Relaxed structures: Mg4Au3In

The amount of Mn in Mg4Au3In was varied, by putting it in place of one Mg atom (next to 5 Au, 3 In and 6 Mg) in cells of 32 and 8 atoms. In each cell the atoms and the lattice relaxed.

Mg4Au3In (R-3m), relaxed in HSE06:
{"group": "R-3m", "cell": {"a": 4.728, "c": 23.262}, "sites": [["Au", "3a", 0, 0, 0], ["Au", "6c", 0, 0, 0.2444], ["In", "3b", 0, 0, 0.5], ["Mg", "6c", 0, 0, 0.1178], ["Mg", "6c", 0, 0, 0.3689]]}

Mg4Au3In (R-3m), relaxed in HISS:
{"group": "R-3m", "cell": {"a": 4.725, "c": 23.237}, "sites": [["Au", "3a", 0, 0, 0], ["Au", "6c", 0, 0, 0.2447], ["In", "3b", 0, 0, 0.5], ["Mg", "6c", 0, 0, 0.118], ["Mg", "6c", 0, 0, 0.3691]]}

Mn substituting for Mg (next to 5 Au, 3 In and 6 Mg) in Mg4Au3In (R-3m), 6.25% Mn, spin-polarized, relaxed in r2SCAN:
{"group": "R3m", "cell": {"a": 9.39, "c": 23.168}, "sites": [["Au", "3a", 0, 0, 0.2597], ["Au", "3a", 0, 0, 0.509], ["Au", "3a", 0, 0, 0.7488], ["Au", "9b", 0.0024, 0.5012, 0.4977], ["Au", "9b", 0.0048, 0.5024, 0.7421], ["Au", "9b", 0.0117, 0.5058, 0.2552], ["In", "3a", 0, 0, 0.0019], ["In", "9b", 0.0036, 0.5018, 0.9982], ["Mg", "3a", 0, 0, 0.132], ["Mg", "3a", 0, 0, 0.3879], ["Mg", "3a", 0, 0, 0.8708], ["Mg", "9b", 0.0034, 0.5017, 0.868], ["Mg", "9b", 0.0037, 0.5019, 0.1306], ["Mg", "9b", 0.0048, 0.5024, 0.6155], ["Mg", "9b", 0.0053, 0.5027, 0.3802], ["Mn", "3a", 0, 0, 0.6274]]}

Mn substituting for Mg (next to 5 Au, 3 In and 6 Mg) in Mg4Au3In (R-3m), 6.25% Mn, spin-polarized, relaxed in PBEsol:
{"group": "R3m", "cell": {"a": 9.339, "c": 23.061}, "sites": [["Au", "3a", 0, 0, 0.2501], ["Au", "3a", 0, 0, 0.4883], ["Au", "3a", 0, 0, 0.7407], ["Au", "9b", 0.1684, 0.3367, 0.836], ["Au", "9b", 0.1694, 0.3389, 0.5909], ["Au", "9b", 0.1749, 0.3497, 0.0786], ["In", "3a", 0, 0, 0.9976], ["In", "9b", 0.167, 0.334, 0.336], ["Mg", "3a", 0, 0, 0.1285], ["Mg", "3a", 0, 0, 0.6122], ["Mg", "3a", 0, 0, 0.8679], ["Mg", "9b", 0.1689, 0.3378, 0.4656], ["Mg", "9b", 0.1692, 0.3384, 0.2029], ["Mg", "9b", 0.1694, 0.3389, 0.7178], ["Mg", "9b", 0.1699, 0.3398, 0.9536], ["Mn", "3a", 0, 0, 0.3703]]}

Mn substituting for Mg (next to 5 Au, 3 In and 6 Mg) in Mg4Au3In (R-3m), 6.25% Mn, spin-polarized, relaxed in HSE06:
{"group": "R3m", "cell": {"a": 9.437, "c": 23.279}, "sites": [["Au", "3a", 0, 0, 0.2504], ["Au", "3a", 0, 0, 0.492], ["Au", "3a", 0, 0, 0.7407], ["Au", "9b", 0.1679, 0.3358, 0.8357], ["Au", "9b", 0.1692, 0.3385, 0.5906], ["Au", "9b", 0.1713, 0.3426, 0.079], ["In", "3a", 0, 0, 0.9979], ["In", "9b", 0.1697, 0.3394, 0.3348], ["Mg", "3a", 0, 0, 0.1291], ["Mg", "3a", 0, 0, 0.612], ["Mg", "3a", 0, 0, 0.8678], ["Mg", "9b", 0.1681, 0.3362, 0.4652], ["Mg", "9b", 0.1683, 0.3367, 0.2027], ["Mg", "9b", 0.169, 0.3381, 0.7178], ["Mg", "9b", 0.1694, 0.3388, 0.9532], ["Mn", "3a", 0, 0, 0.3733]]}

Mn substituting for Mg (next to 5 Au, 3 In and 6 Mg) in Mg4Au3In (R-3m), 6.25% Mn, spin-polarized, relaxed in HISS:
{"group": "R3m", "cell": {"a": 9.434, "c": 23.266}, "sites": [["Au", "3a", 0, 0, 0.2497], ["Au", "3a", 0, 0, 0.492], ["Au", "3a", 0, 0, 0.7405], ["Au", "9b", 0.1681, 0.3362, 0.8358], ["Au", "9b", 0.1695, 0.339, 0.5905], ["Au", "9b", 0.171, 0.3419, 0.0794], ["In", "3a", 0, 0, 0.9975], ["In", "9b", 0.1705, 0.341, 0.3348], ["Mg", "3a", 0, 0, 0.1287], ["Mg", "3a", 0, 0, 0.6118], ["Mg", "3a", 0, 0, 0.8678], ["Mg", "9b", 0.1682, 0.3365, 0.465], ["Mg", "9b", 0.1684, 0.3368, 0.203], ["Mg", "9b", 0.1692, 0.3384, 0.7176], ["Mg", "9b", 0.1696, 0.3392, 0.9535], ["Mn", "3a", 0, 0, 0.3732]]}

Mn substituting for Mg (next to 5 Au, 3 In and 6 Mg) in Mg4Au3In (R-3m), 25% Mn, spin-polarized, relaxed in r2SCAN:
8
Lattice="4.662 0 0 -2.331 -4.0374 0 0 2.6916 -7.6766" pbc="T T T"
Au 2.331 -1.346 -7.621
Mg 2.331 1.346 -6.86
Au 0 0 -5.601
Mn 2.331 -1.346 -4.912
In 2.331 1.346 -3.911
Mg 0 0 -2.707
Au 2.331 -1.346 -2.093
Mg 0 -2.692 -0.839

Mn substituting for Mg (next to 5 Au, 3 In and 6 Mg) in Mg4Au3In (R-3m), 25% Mn, spin-polarized, relaxed in PBEsol:
8
Lattice="4.6148 0 0 -2.3074 -3.9966 0 0 2.6644 -7.6157" pbc="T T T"
Au 2.307 -1.332 -7.532
Mg 2.307 1.332 -6.801
Au 0 0 -5.563
Mn 2.307 -1.332 -4.848
In 2.307 1.332 -3.913
Mg 0 0 -2.697
Au 2.307 -1.332 -2.075
Mg 0 -2.664 -0.843

Mn substituting for Mg (next to 5 Au, 3 In and 6 Mg) in Mg4Au3In (R-3m), 25% Mn, spin-polarized, relaxed in HSE06:
8
Lattice="4.6983 0 0 -2.3492 -4.0689 0 0 2.7126 -7.715" pbc="T T T"
Au 2.349 -1.356 -7.687
Mg 2.349 1.356 -6.886
Au 0 0 -5.656
Mn 2.349 -1.356 -4.941
In 2.349 1.356 -3.908
Mg 0 0 -2.735
Au 2.349 -1.356 -2.066
Mg 0 -2.713 -0.839

Mn substituting for Mg (next to 5 Au, 3 In and 6 Mg) in Mg4Au3In (R-3m), 25% Mn, spin-polarized, relaxed in HISS:
8
Lattice="4.7037 0 0 -2.3519 -4.0736 0 0 2.7157 -7.7125" pbc="T T T"
Au 2.352 -1.358 -7.697
Mg 2.352 1.358 -6.878
Au 0 0 -5.663
Mn 2.352 -1.358 -4.938
In 2.352 1.358 -3.897
Mg 0 0 -2.742
Au 2.352 -1.358 -2.05
Mg 0 -2.716 -0.841
